Crystal record: ScTiIr4 (F-43m)

ScTiIr4 was modelled from ZrTiIr4 (F-43m; itself made from ZrCo2 by substitution) by replacing Zr by Sc.

How was it computed?
The geometry is from PBEsol (VASP, 450 eV cutoff) under symmetry constraints. Values from the machine-learned potential PET-MAD-S 1.6 follow a separate relaxation.

Computing times, on virtual CPUs of a shared server
Method | k-points | One run
PBEsol (VASP) | 9×9×9 | 54 s on 1 CPU
PET-MAD-S 1.6 | n/a | under 1 s on 1 CPU
One run is the wall time to compute the 6-atom cell from scratch, at fixed geometry with those k-points, plus any analysis of its bands, orbitals and charges, which differs between methods.

A machine-learned potential finds that this structure, once disturbed, distorts and gains at least 57 meV per atom. The density of states is a broadened average over interpolated bands, and can be 20% or more from the value at the Fermi level itself.

Where are the atoms?
The crystal is cubic (F-43m). Its primitive cell in POSCAR format:
ScTiIr4
1.0
0 3.6337 3.6337
3.6337 0 3.6337
3.6337 3.6337 0
Ti Sc Ir
1 1 4
Direct
0.75 0.75 0.75
0 0 0
0.3749 0.8754 0.3749
0.3749 0.3749 0.8754
0.8754 0.3749 0.3749
0.3749 0.3749 0.3749

What does the calculation predict?
Property | PBEsol | PET-MAD-S 1.6
Formation energy (eV/atom) | −0.534 | −0.637
Volume per atom (Å³) | 15.99 | 16.20
Bulk modulus (GPa) | n/a | 242
Density of states at E_F (states/eV per atom) | 0.81 | n/a

It has no band gap in PBEsol, and the states at the Fermi level are mainly Ir d and Ti d.

What is known of its stability?
At 0 K, PET-MAD-S 1.6 finds it unstable, with imaginary vibration at the zone centre (down to 83i cm⁻¹).